Relaxed structures: Pd2AgCu3

In Pd2AgCu3, every Ag atom was replaced by Mg, Au or Hg. Each began in the structure of Pd2AgCu3, and the atoms and the lattice relaxed within its symmetry.

Pd2AgCu3 (P4/mmm), relaxed in optB86b-vdW (VASP):
{"group": "P4/mmm", "cell": {"a": 3.028, "c": 8.945}, "sites": [["Ag", "1b", 0, 0, 0.5], ["Cu", "1c", 0.5, 0.5, 0], ["Cu", "2h", 0.5, 0.5, 0.3247], ["Pd", "2g", 0, 0, 0.1641]]}

Pd2AgCu3 (P4/mmm), relaxed in WC (SIESTA):
{"group": "P4/mmm", "cell": {"a": 3.011, "c": 8.87}, "sites": [["Ag", "1b", 0, 0, 0.5], ["Cu", "1c", 0.5, 0.5, 0], ["Cu", "2h", 0.5, 0.5, 0.3232], ["Pd", "2g", 0, 0, 0.1636]]}

Pd2MgCu3 (P4/mmm), unstable to distortion according to a learned potential, relaxed in PBEsol (our DFT code):
{"group": "P4/mmm", "cell": {"a": 3.102, "c": 8.435}, "sites": [["Cu", "1c", 0.5, 0.5, 0], ["Cu", "2h", 0.5, 0.5, 0.3227], ["Mg", "1b", 0, 0, 0.5], ["Pd", "2g", 0, 0, 0.1655]]}

Pd2MgCu3 (P4/mmm), unstable to distortion according to a learned potential, relaxed in BEEF-vdW (VASP):
{"group": "P4/mmm", "cell": {"a": 3.196, "c": 8.572}, "sites": [["Cu", "1c", 0.5, 0.5, 0], ["Cu", "2h", 0.5, 0.5, 0.326], ["Mg", "1b", 0, 0, 0.5], ["Pd", "2g", 0, 0, 0.1674]]}

Pd2MgCu3 (P4/mmm), unstable to distortion according to a learned potential, relaxed in r2SCAN+SOC (our DFT code):
{"group": "P4/mmm", "cell": {"a": 3.116, "c": 8.485}, "sites": [["Cu", "1c", 0.5, 0.5, 0], ["Cu", "2h", 0.5, 0.5, 0.3232], ["Mg", "1b", 0, 0, 0.5], ["Pd", "2g", 0, 0, 0.166]]}

Pd2MgCu3 (P4/mmm), unstable to distortion according to a learned potential, relaxed in HSE06 (our DFT code):
{"group": "P4/mmm", "cell": {"a": 3.172, "c": 8.408}, "sites": [["Cu", "1c", 0.5, 0.5, 0], ["Cu", "2h", 0.5, 0.5, 0.3225], ["Mg", "1b", 0, 0, 0.5], ["Pd", "2g", 0, 0, 0.1676]]}

Pd2HgCu3 (P4/mmm), unstable to distortion according to a learned potential, relaxed in PBEsol (our DFT code):
{"group": "P4/mmm", "cell": {"a": 3.117, "c": 8.536}, "sites": [["Cu", "1c", 0.5, 0.5, 0], ["Cu", "2h", 0.5, 0.5, 0.3172], ["Hg", "1b", 0, 0, 0.5], ["Pd", "2g", 0, 0, 0.1613]]}

Pd2HgCu3 (P4/mmm), unstable to distortion according to a learned potential, relaxed in optB86b-vdW (VASP):
{"group": "P4/mmm", "cell": {"a": 3.15, "c": 8.634}, "sites": [["Cu", "1c", 0.5, 0.5, 0], ["Cu", "2h", 0.5, 0.5, 0.3148], ["Hg", "1b", 0, 0, 0.5], ["Pd", "2g", 0, 0, 0.1606]]}

Pd2HgCu3 (P4/mmm), unstable to distortion according to a learned potential, relaxed in BEEF-vdW (VASP):
{"group": "P4/mmm", "cell": {"a": 3.217, "c": 8.804}, "sites": [["Cu", "1c", 0.5, 0.5, 0], ["Cu", "2h", 0.5, 0.5, 0.3123], ["Hg", "1b", 0, 0, 0.5], ["Pd", "2g", 0, 0, 0.1605]]}

Pd2HgCu3 (P4/mmm), unstable to distortion according to a learned potential, relaxed in r2SCAN+SOC (our DFT code):
{"group": "P4/mmm", "cell": {"a": 3.138, "c": 8.572}, "sites": [["Cu", "1c", 0.5, 0.5, 0], ["Cu", "2h", 0.5, 0.5, 0.3171], ["Hg", "1b", 0, 0, 0.5], ["Pd", "2g", 0, 0, 0.1616]]}

Pd2HgCu3 (P4/mmm), unstable to distortion according to a learned potential, relaxed in HSE06 (our DFT code):
{"group": "P4/mmm", "cell": {"a": 3.172, "c": 8.613}, "sites": [["Cu", "1c", 0.5, 0.5, 0], ["Cu", "2h", 0.5, 0.5, 0.3148], ["Hg", "1b", 0, 0, 0.5], ["Pd", "2g", 0, 0, 0.162]]}

Pd2HgCu3 (P4/mmm), unstable to distortion according to a learned potential, relaxed in WC (SIESTA):
{"group": "P4/mmm", "cell": {"a": 3.104, "c": 8.605}, "sites": [["Cu", "1c", 0.5, 0.5, 0], ["Cu", "2h", 0.5, 0.5, 0.318], ["Hg", "1b", 0, 0, 0.5], ["Pd", "2g", 0, 0, 0.1608]]}

Pd2MgCu3 (P4/mmm), held on the lattice of Pd2AgCu3, relaxed in r2SCAN (our DFT code):
{"group": "P4/mmm", "cell": {"a": 3.02, "c": 8.93}, "sites": [["Cu", "1c", 0.5, 0.5, 0], ["Cu", "2h", 0.5, 0.5, 0.3246], ["Mg", "1b", 0, 0, 0.5], ["Pd", "2g", 0, 0, 0.1647]]}

Pd2MgCu3 (P4/mmm), held on the lattice of Pd2AgCu3, relaxed in PBEsol (our DFT code):
{"group": "P4/mmm", "cell": {"a": 3.001, "c": 8.863}, "sites": [["Cu", "1c", 0.5, 0.5, 0], ["Cu", "2h", 0.5, 0.5, 0.3247], ["Mg", "1b", 0, 0, 0.5], ["Pd", "2g", 0, 0, 0.1644]]}

Pd2MgCu3 (P4/mmm), held on the lattice of Pd2AgCu3, relaxed in BEEF-vdW (VASP):
{"group": "P4/mmm", "cell": {"a": 3.09, "c": 9.119}, "sites": [["Cu", "1c", 0.5, 0.5, 0], ["Cu", "2h", 0.5, 0.5, 0.3263], ["Mg", "1b", 0, 0, 0.5], ["Pd", "2g", 0, 0, 0.1655]]}

Pd2MgCu3 (P4/mmm), held on the lattice of Pd2AgCu3, relaxed in r2SCAN+SOC (our DFT code):
{"group": "P4/mmm", "cell": {"a": 3.019, "c": 8.932}, "sites": [["Cu", "1c", 0.5, 0.5, 0], ["Cu", "2h", 0.5, 0.5, 0.3245], ["Mg", "1b", 0, 0, 0.5], ["Pd", "2g", 0, 0, 0.1646]]}

Pd2MgCu3 (P4/mmm), held on the lattice of Pd2AgCu3, relaxed in HSE06 (our DFT code):
{"group": "P4/mmm", "cell": {"a": 3.051, "c": 8.977}, "sites": [["Cu", "1c", 0.5, 0.5, 0], ["Cu", "2h", 0.5, 0.5, 0.3236], ["Mg", "1b", 0, 0, 0.5], ["Pd", "2g", 0, 0, 0.1651]]}
